Crystal record: KNiZn3F9 (P-6c2)

The starting structure is that of RbBe3ZnF9 (P-6c2), with Zn replaced by Ni, Be replaced by Zn, and Rb replaced by K.

VASP relaxed the atoms and the lattice in PBE+U, with PBE PAW potentials (F, K_sv, Ni_pv, Zn), a 520 eV cutoff, Gaussian smearing of 0.05 eV, U = 6.2 eV on Ni d and 4×4×2 k-points along the computed cell's own vectors. r2SCAN was run once at that geometry, with no U, from the same starting spins. The spins are collinear and spin–orbit coupling is left out, so no moment has an orbital part. An atom's moment is the part within a sphere round it, so the atoms' moments needn't add up to the cell's. In a test, such moments on V to Ni lay typically 0.2 to 0.4 μB from measured ordered moments. In a test, a search of spin orders like the one below ended with antiparallel spins for three in four known antiferromagnets, and with parallel ones for seven in eight ferromagnets.

Computing times, on virtual CPUs of a shared server
Method | k-points | Work | Runs | Total CPU time
PBE+U (VASP) | 4×4×2 | 1 cell of 28 atoms, relaxed | 3 | 3.6 h
r2SCAN (VASP) | 4×4×2 | 1 cell of 28 atoms, fixed geometry | 1 | 3.1 h
A total includes any relaxation, mostly from another method's geometry, and further runs for band edges, spin states, other properties or references, whose cells and meshes can differ.

The PBE+U formation energy is against the pure elements, each relaxed by the same method but with no U on Ni. It includes the fitted corrections of Wang et al. (2021) that the Materials Project uses: −0.462 eV for each F and −2.541 eV for each Ni. In a test on known compounds, such values lay typically 0.05 eV per atom from measured enthalpies, and over 0.18 in one case of ten. It doesn't show whether the crystal is stable against other compounds.

Property | Method and value
Net spin moment of the 28-atom cell | PBE+U gives 4.00 μB, r2SCAN gives 4.01 μB
Formation energy | PBE+U gives −2.572 eV/atom
Volume | PBE+U gives 17.83 Å³ per atom

In PBE+U the state given has parallel spins, and a gap at the computed k-points. Its spins started with sizes of 3 μB on Ni. The crystal was first relaxed from a start with parallel spins, and one other pattern of signs was then tried at that geometry. The first state is the one given. The other had antiparallel spins that cancel, and lay within 1 meV per atom of Ni of it, above or below. So small a difference leaves the true order open. The relaxation kept the symmetry of the atoms and their starting spins. Any distortions of under 0.02 Å were then averaged out.

The crystal is hexagonal, P-6c2 (No. 188), with a = 7.131 Å, c = 11.337 Å. These and the sites are of the conventional cell, and the computed one has 28 atoms.

Element | Site | Position | Spin moment in PBE+U (μB) | Spin moment in r2SCAN (μB)
F | 12l | 0.4199, 0.1168, 0.1029 | 0.02 | 0.03
F | 6k | 0.2594, 0.3799, 1/4 | 0.00 | 0.00
K | 2a | 0, 0, 0 | 0.00 | 0.00
Ni | 2e | 2/3, 1/3, 0 | 1.85 | 1.77
Zn | 6k | 0.0141, 0.4326, 1/4 | 0.00 | 0.00